Relaxed structures: SnGeSi4

In SnGeSi4, every Si atom was replaced by C or Pb. Each began in the structure of SnGeSi4, and the atoms and the lattice relaxed within its symmetry.

SnGeSi4 (P-3m1), relaxed in PBEsol (GPAW):
{"group": "P-3m1", "cell": {"a": 3.984, "c": 19.712}, "sites": [["Ge", "2d", "1/3", "2/3", 0.7177], ["Si", "2c", 0, 0, 0.0599], ["Si", "2c", 0, 0, 0.4401], ["Si", "2d", "1/3", "2/3", 0.0962], ["Si", "2d", "1/3", "2/3", 0.5964], ["Sn", "2d", "1/3", "2/3", 0.2274]]}

SnGeSi4 (P-3m1), relaxed in MS1 (VASP):
{"group": "P-3m1", "cell": {"a": 3.992, "c": 19.73}, "sites": [["Ge", "2d", "1/3", "2/3", 0.718], ["Si", "2c", 0, 0, 0.0599], ["Si", "2c", 0, 0, 0.44], ["Si", "2d", "1/3", "2/3", 0.0968], ["Si", "2d", "1/3", "2/3", 0.5971], ["Sn", "2d", "1/3", "2/3", 0.2285]]}

SnGeC4 (P-3m1), unstable to distortion according to a learned potential, relaxed in PBEsol (GPAW):
{"group": "P-3m1", "cell": {"a": 2.686, "c": 20.289}, "sites": [["C", "2c", 0, 0, 0.039], ["C", "2c", 0, 0, 0.4613], ["C", "2d", "1/3", "2/3", 0.0612], ["C", "2d", "1/3", "2/3", 0.5616], ["Ge", "2d", "1/3", "2/3", 0.6643], ["Sn", "2d", "1/3", "2/3", 0.1748]]}

SnGeC4 (P-3m1), unstable to distortion according to a learned potential, relaxed in MS1 (VASP):
{"group": "P-3m1", "cell": {"a": 2.689, "c": 20.324}, "sites": [["C", "2c", 0, 0, 0.0389], ["C", "2c", 0, 0, 0.4614], ["C", "2d", "1/3", "2/3", 0.0614], ["C", "2d", "1/3", "2/3", 0.5621], ["Ge", "2d", "1/3", "2/3", 0.6644], ["Sn", "2d", "1/3", "2/3", 0.1754]]}

SnGePb4 (P-3m1), unstable to distortion according to a learned potential, relaxed in PBEsol (GPAW):
{"group": "P-3m1", "cell": {"a": 4.64, "c": 23.453}, "sites": [["Ge", "2d", "1/3", "2/3", 0.7303], ["Pb", "2c", 0, 0, 0.0629], ["Pb", "2c", 0, 0, 0.4372], ["Pb", "2d", "1/3", "2/3", 0.1136], ["Pb", "2d", "1/3", "2/3", 0.6136], ["Sn", "2d", "1/3", "2/3", 0.2379]]}

SnGePb4 (P-3m1), unstable to distortion according to a learned potential, relaxed in MS1 (VASP):
{"group": "P-3m1", "cell": {"a": 4.675, "c": 23.448}, "sites": [["Ge", "2d", "1/3", "2/3", 0.73], ["Pb", "2c", 0, 0, 0.0633], ["Pb", "2c", 0, 0, 0.437], ["Pb", "2d", "1/3", "2/3", 0.1133], ["Pb", "2d", "1/3", "2/3", 0.6129], ["Sn", "2d", "1/3", "2/3", 0.2383]]}
